Cubic Ca6SnO8 from first principles

This crystal was built from Ca6HfO8 (Fm-3m) by replacing Hf by Sn.

The geometry is from PBEsol (VASP, 520 eV cutoff) under symmetry constraints. Single-point runs followed with the hybrid HSE06@PBE (GPAW) and mBJ (VASP). Values from the machine-learned potential SevenNet-0 follow a separate relaxation.

Computing times, on virtual CPUs of a shared server
Method | k-points | One run
PBEsol (VASP) | 5×5×5 | not given
mBJ (VASP) | 5×5×5 | not given
HSE06@PBE (GPAW) | 3×3×3 | 3.1 min on 6 CPUs
SevenNet-0 | n/a | under 1 s on 1 CPU
One run is the wall time to compute the 15-atom cell from scratch, at fixed geometry with those k-points, plus any analysis of its bands, orbitals and charges, which differs between methods.

Property | Method and value
Band gap (eV) | PBEsol gives 3.25, HSE06@PBE gives 4.96, mBJ gives 5.55
Formation energy (eV/atom) | PBEsol gives −2.842, SevenNet-0 gives −2.765
Volume per atom (Å³) | PBEsol gives 14.27, SevenNet-0 gives 14.79
Bulk modulus (GPa) | SevenNet-0 gives 97
Harmonic-mean electron mass (m_e) | PBEsol gives 0.405
Harmonic-mean hole mass (m_e) | PBEsol gives 1.05

In PBEsol the gap is direct; the valence edge is mainly O p; the conduction edge is mainly Sn s and O s.

At 0 K, SevenNet-0 finds no imaginary vibration at the zone centre.

data_Ca6SnO8
_symmetry_space_group_name_H-M 'Fm-3m'
_symmetry_Int_Tables_number 225
_cell_length_a 9.495
_cell_length_b 9.495
_cell_length_c 9.495
_cell_angle_alpha 90
_cell_angle_beta 90
_cell_angle_gamma 90
loop_
_atom_site_label
_atom_site_fract_x
_atom_site_fract_y
_atom_site_fract_z
O1 0 0 0.2223
O2 0.25 0.25 0.25
Ca1 0 0.25 0.25
Sn1 0 0 0

Ca has 6 O at 2.37 to 2.39 Å; Sn has 6 O at 2.11 Å.